Relaxed structures: BN

In BN, a fraction x of the N atoms was replaced by As. Every composition used one cell of 12 atoms with 6 of these sites, and the atoms and the lattice relaxed.

B6AsN5 (P31m), relaxed in r2SCAN (VASP):
{"group": "P31m", "cell": {"a": 4.682, "c": 4.477}, "sites": [["As", "1a", 0, 0, 0.3716], ["B", "1a", 0, 0, 0.9466], ["B", "2b", "1/3", "2/3", 0.0047], ["B", "3c", 0, 0.3856, 0.5131], ["N", "2b", "1/3", "2/3", 0.3805], ["N", "3c", 0, 0.3519, 0.8729]]}

B3As2N (Cmc21), relaxed in r2SCAN (VASP):
{"group": "Cmc2_1", "cell": {"a": 9.347, "b": 5.359, "c": 5.122}, "sites": [["As", "8b", 0.1608, 0.3369, 0.8726], ["B", "4a", 0, 0.1217, 0.0428], ["B", "8b", 0.1373, 0.2905, 0.4757], ["N", "4a", 0, 0.1403, 0.3838]]}

B6As5N (P31m), relaxed in r2SCAN (VASP):
{"group": "P31m", "cell": {"a": 5.613, "c": 5.354}, "sites": [["As", "2b", "1/3", "2/3", 0.1304], ["As", "3c", 0, 0.3169, 0.6234], ["B", "1a", 0, 0, 0.4313], ["B", "2b", "1/3", "2/3", 0.5129], ["B", "3c", 0, 0.2721, 0.0149], ["N", "1a", 0, 0, 0.1207]]}

B6As5N (P31m), relaxed in PBEsol (VASP):
{"group": "P31m", "cell": {"a": 5.598, "c": 5.337}, "sites": [["As", "2b", "1/3", "2/3", 0.1298], ["As", "3c", 0, 0.316, 0.6238], ["B", "1a", 0, 0, 0.4279], ["B", "2b", "1/3", "2/3", 0.5135], ["B", "3c", 0, 0.2704, 0.0156], ["N", "1a", 0, 0, 0.1207]]}
